Relaxed structures: InGaAlSb3

A uniaxial stress strained InGaAlSb3 along [001]. Positive strain is tensile. Indices refer to the conventional cell of the ordered crystal (Imm2). On the tetragonal axes of the simpler crystal in which Al and Ga aren't told apart, [001] is of the type <001>. The atoms and the rest of the lattice relaxed, so that the only stress is the imposed one.

InGaAlSb3 (Imm2), -1% uniaxial strain along [001], relaxed in PBEsol:
{"group": "Imm2", "cell": {"a": 4.449, "b": 4.457, "c": 18.511}, "sites": [["Al", "2a", 0, 0, 0.6633], ["Ga", "2a", 0, 0, 0.0033], ["In", "2a", 0, 0, 0.3337], ["Sb", "2b", 0, 0.5, 0.0829], ["Sb", "2b", 0, 0.5, 0.4242], ["Sb", "2b", 0, 0.5, 0.7426]]}

InGaAlSb3 (Imm2), -0.5% uniaxial strain along [001], relaxed in PBEsol:
{"group": "Imm2", "cell": {"a": 4.442, "b": 4.449, "c": 18.604}, "sites": [["Al", "2a", 0, 0, 0.6633], ["Ga", "2a", 0, 0, 0.0032], ["In", "2a", 0, 0, 0.3337], ["Sb", "2b", 0, 0.5, 0.0829], ["Sb", "2b", 0, 0.5, 0.4242], ["Sb", "2b", 0, 0.5, 0.7427]]}

InGaAlSb3 (Imm2), +0.5% uniaxial strain along [001], relaxed in PBEsol:
{"group": "Imm2", "cell": {"a": 4.427, "b": 4.434, "c": 18.791}, "sites": [["Al", "2a", 0, 0, 0.6633], ["Ga", "2a", 0, 0, 0.0032], ["In", "2a", 0, 0, 0.3337], ["Sb", "2b", 0, 0.5, 0.0828], ["Sb", "2b", 0, 0.5, 0.4242], ["Sb", "2b", 0, 0.5, 0.7428]]}

InGaAlSb3 (Imm2), +1% uniaxial strain along [001], relaxed in PBEsol:
{"group": "Imm2", "cell": {"a": 4.42, "b": 4.427, "c": 18.885}, "sites": [["Al", "2a", 0, 0, 0.6633], ["Ga", "2a", 0, 0, 0.0032], ["In", "2a", 0, 0, 0.3337], ["Sb", "2b", 0, 0.5, 0.0828], ["Sb", "2b", 0, 0.5, 0.4242], ["Sb", "2b", 0, 0.5, 0.7428]]}

InGaAlSb3 (Imm2), +1% uniaxial strain along [001], other dimensions held, relaxed in PBEsol:
{"group": "Imm2", "cell": {"a": 4.434, "b": 4.442, "c": 18.885}, "sites": [["Al", "2a", 0, 0, 0.6633], ["Ga", "2a", 0, 0, 0.0032], ["In", "2a", 0, 0, 0.3337], ["Sb", "2b", 0, 0.5, 0.0828], ["Sb", "2b", 0, 0.5, 0.4241], ["Sb", "2b", 0, 0.5, 0.7428]]}
